Crystal record: BaSr2NiO4 (C2/c)

This crystal was derived from Ba3NiO4 (R-3c) by replacing 66.7% of the Ba by Sr in an ordered pattern.

How was it computed?
Our DFT code relaxed the cell in HSE06, with our DFT code's soft PAW datasets, plane waves to 420 eV, Gaussian smearing of 0.02 eV, and energies, forces and stresses corrected to twice the k-points along each axis by r2SCAN's change. That geometry also served for G0W0@r2SCAN (VASP).

Computing times, on virtual CPUs of a shared AMD EPYC server
Method | k-points | One run
HSE06 (our DFT code) | 3×3×3 | 2.7 min on 2 CPUs
r2SCAN (our DFT code) | 4×4×4 | 2.9 min on 2 CPUs
r2SCAN+rVV10 (our DFT code) | 4×4×4 | 91 s on 2 CPUs
RS-DDH (VASP) | 3×3×3 | not given
G0W0@r2SCAN (VASP) | 2×2×2 | not given
PBEsol+DMFT (w2dynamics) | 6×6×6 | not given
One run is the wall time to compute the 16-atom cell from scratch, at fixed geometry with those k-points, plus any analysis of its bands, orbitals and charges, which differs between methods. One run of RS-DDH (VASP) leaves out the run for its permittivity. Semilocal runs correct the energies, forces and stresses of HSE06 (our DFT code) for a coarse k-mesh, and a single run's time leaves them out. DMFT's k-points and times are for primitive cells, which can have fewer atoms, and one run covers its bands and all the iterations of its loop.

The G0W0@r2SCAN gap is rough, as its basis and k-mesh aren't fully converged. The HSE06 k-mesh is coarse, which can put its gap about 0.05 eV off. Bulk BaSr2NiO4 was computed with parallel spins. At its relaxed geometry under PBEsol, one antiparallel start ends within 15 meV per magnetic atom, so the true order is left open. That test may not hold for HSE06, which finds much larger moments.

Where are the atoms?
{"space_group": "C2/c (No. 15)", "abc_angstrom": [11.559, 7.644, 6.768], "angles": [90, 117.98, 90], "sites": [["O", "4d", 0.25, 0.75, 0], ["O", "4e", 0, 0.5177, 0.25], ["O", "8f", 0.3708, 0.3694, 0.0137], ["Ni", "4e", 0, 0.2454, 0.75], ["Ba", "4e", 0, 0.1704, 0.25], ["Sr", "8f", 0.2085, 0.4577, 0.1643]]}

What does the calculation predict?
Band gap (eV): HSE06 gives 3.27, G0W0@r2SCAN gives 2.82
Formation energy (eV/atom): HSE06 gives −2.312
Spin moment per atom (μB): HSE06 gives 0.25
Volume per atom (Å³): HSE06 gives 16.50

SOGGA typically makes a semiconductor's gap 1.2 eV too narrow. SOGGA in the program VASP disagrees on the band gap, giving 0.53 eV. PBEsol in our DFT code disagrees on the band gap, giving 0.56 eV. Dynamical mean-field theory (PBEsol+DMFT in w2dynamics; U = 8.9 eV and J = 0.93 eV on Ni d; a static U of 8 eV on O p) describes the paramagnet at 600 K. Such results depend on U and J, and a gap is typically 0.6 eV off. The paramagnet is an insulator, whose states are 50% Ni d just below the gap and 91% just above. It has a gap of about 2.7 eV and unscreened d moments of up to 1.9 μB.

What is known of its stability?
At 0 K, HSE06 finds it unstable, with imaginary vibration at the zone centre (down to 581i cm⁻¹), though PBEsol in our DFT code finds no imaginary vibration at the zone centre. Its HSE06 energy of mixing from Ba3NiO4 and Sr3NiO4 in the R-3c structure is +18 meV/atom.